Relaxed structures: ZnS

In ZnS, one S atom in 20 (site 4 of 5) was replaced by C, Si or Ge. All runs used one cell of 40 atoms, in which the atoms and the lattice relaxed.

ZnS (Cm), relaxed in r2SCAN:
{"group": "Cm", "cell": {"a": 6.596, "b": 3.807, "c": 15.75, "beta": 98.0}, "sites": [["S", "2a", 0.0502, 0, 0.1497], ["S", "2a", 0.0831, 0.5, 0.7501], ["S", "2a", 0.1835, 0, 0.55], ["S", "2a", 0.3166, 0, 0.9497], ["S", "2a", 0.4498, 0, 0.3498], ["Zn", "2a", 0.0335, 0.5, 0.6003], ["Zn", "2a", 0.1332, 0, 0.4002], ["Zn", "2a", 0.2664, 0, 0.8001], ["Zn", "2a", 0.4002, 0, 0.2], ["Zn", "2a", 0.5, 0.5, 0.9999]]}

ZnS (Cm), relaxed in r2SCAN+D3(BJ)-ATM:
{"group": "Cm", "cell": {"a": 6.571, "b": 3.793, "c": 15.694, "beta": 98.0}, "sites": [["S", "2a", 0.0502, 0, 0.1497], ["S", "2a", 0.0831, 0.5, 0.7501], ["S", "2a", 0.1835, 0, 0.55], ["S", "2a", 0.3166, 0, 0.9497], ["S", "2a", 0.4498, 0, 0.3498], ["Zn", "2a", 0, 0, 0.9999], ["Zn", "2a", 0.0335, 0.5, 0.6003], ["Zn", "2a", 0.1332, 0, 0.4002], ["Zn", "2a", 0.2664, 0, 0.8001], ["Zn", "2a", 0.4002, 0, 0.2]]}

C substituting for S (site 4 of 5) in ZnS (Cm), 1 in 20, spin-polarized, relaxed in r2SCAN:
40
Lattice="-3.7838 -6.5569 -0.0084 7.5703 -0.0016 0.0084 -3.7674 -2.1751 15.4579" pbc="T T T"
S -1.88 -5.458 0.75
S 1.894 -5.454 0.749
S 0.01 -2.191 0.749
S 3.794 -2.182 0.793
Zn -1.896 -5.467 3.084
Zn 1.899 -5.466 3.082
Zn 0.003 -2.181 3.082
Zn 3.789 -2.185 3.131
S 0.002 -4.371 3.851
S 3.785 -4.38 3.895
S 1.886 -1.091 3.895
S 5.689 -1.088 3.9
Zn 0 -4.372 6.17
Zn 3.782 -4.383 6.242
Zn 1.882 -1.092 6.242
Zn 5.692 -1.086 6.251
S -1.877 -5.456 7.01
S 1.871 -5.452 7.032
S 0 -2.212 7.032
S 3.787 -2.186 6.981
Zn 3.783 -2.188 9.318
Zn 1.695 -5.356 9.405
Zn -1.689 -5.348 9.371
Zn -0.005 -2.413 9.405
S -5.661 -7.641 10.027
S -1.908 -7.636 10.023
S -3.781 -4.392 10.023
C -0.006 -4.376 9.978
Zn 0.049 -4.344 12.107
Zn -5.658 -7.639 12.333
Zn -1.862 -7.632 12.329
Zn -3.754 -4.355 12.329
S -1.822 -5.424 13.067
S 1.894 -5.435 13.085
S 0.027 -2.201 13.085
S 3.806 -2.175 13.14
Zn -7.546 -8.729 15.439
Zn -1.846 -5.438 15.412
Zn 1.902 -5.443 15.426
Zn 0.024 -2.19 15.426

Si substituting for S (site 4 of 5) in ZnS (Cm), 1 in 20, spin-polarized, relaxed in r2SCAN:
40
Lattice="-3.7992 -6.5797 0.0127 7.5978 0.0003 -0.0127 -3.8253 -2.2086 15.7714" pbc="T T T"
Zn -0.006 -6.57 0.031
Zn -1.894 -3.299 0.031
Zn 1.876 -3.303 0.039
S -1.911 -5.49 0.825
S 1.903 -5.494 0.824
S -0.008 -2.184 0.824
S 3.792 -2.197 0.791
Zn 3.793 -2.197 3.114
Zn -1.904 -5.486 3.154
Zn 1.896 -5.488 3.153
Zn -0.006 -2.194 3.153
S -0.004 -4.389 3.946
S 3.797 -4.381 3.927
S 1.903 -1.101 3.927
S 5.685 -1.104 3.92
Zn 5.681 -1.106 6.246
Zn 0.003 -4.384 6.289
Zn 3.802 -4.371 6.255
Zn 1.915 -1.101 6.255
S 1.918 -5.493 7.041
S 0.001 -2.172 7.041
S -1.909 -5.489 7.068
S 3.798 -2.193 7.1
Zn -1.953 -5.514 9.395
Zn 1.898 -5.487 9.363
Zn -0.004 -2.192 9.363
Zn 3.799 -2.193 9.451
S -5.692 -7.673 10.267
S -1.914 -7.683 10.271
S -3.812 -4.396 10.271
Si -0.006 -4.39 10.351
Zn -5.709 -7.682 12.642
Zn -1.945 -7.691 12.648
Zn -3.835 -4.418 12.648
Zn -0.062 -4.422 12.678
S 3.775 -2.207 13.397
S -1.963 -5.52 13.488
S 1.878 -5.507 13.463
S -0.032 -2.199 13.463
Zn 3.769 -2.21 15.748

Ge substituting for S (site 4 of 5) in ZnS (Cm), 1 in 20, spin-polarized, relaxed in r2SCAN:
40
Lattice="-3.8004 -6.5815 0.0132 7.6 0.0005 -0.0132 -3.8275 -2.2098 15.7936" pbc="T T T"
Zn -0.006 -6.568 0.037
Zn -1.891 -3.302 0.037
Zn 1.873 -3.306 0.046
S -1.913 -5.492 0.831
S 1.905 -5.497 0.83
S -0.009 -2.183 0.83
S 3.793 -2.198 0.79
Zn 3.794 -2.197 3.111
Zn -1.904 -5.487 3.159
Zn 1.896 -5.489 3.158
Zn -0.006 -2.195 3.158
S 3.798 -4.38 3.928
S 1.905 -1.102 3.928
S 5.685 -1.105 3.921
S -0.004 -4.39 3.953
Zn 5.681 -1.108 6.245
Zn 0.004 -4.385 6.298
Zn 3.804 -4.369 6.255
Zn 1.917 -1.102 6.255
S 1.921 -5.496 7.039
S 0.001 -2.169 7.039
S -1.912 -5.491 7.067
S 3.799 -2.194 7.107
Zn -1.98 -5.531 9.388
Zn 1.92 -5.501 9.358
Zn -0.004 -2.168 9.358
Zn 3.801 -2.193 9.46
S -5.694 -7.675 10.283
S -1.915 -7.686 10.287
S -3.814 -4.396 10.287
Ge -0.007 -4.391 10.385
Zn -5.711 -7.685 12.663
Zn -1.947 -7.694 12.669
Zn -3.837 -4.42 12.669
Zn -0.065 -4.425 12.743
S 3.774 -2.208 13.416
S -1.972 -5.526 13.518
S 1.883 -5.512 13.492
S -0.033 -2.194 13.492
Zn 3.769 -2.211 15.77
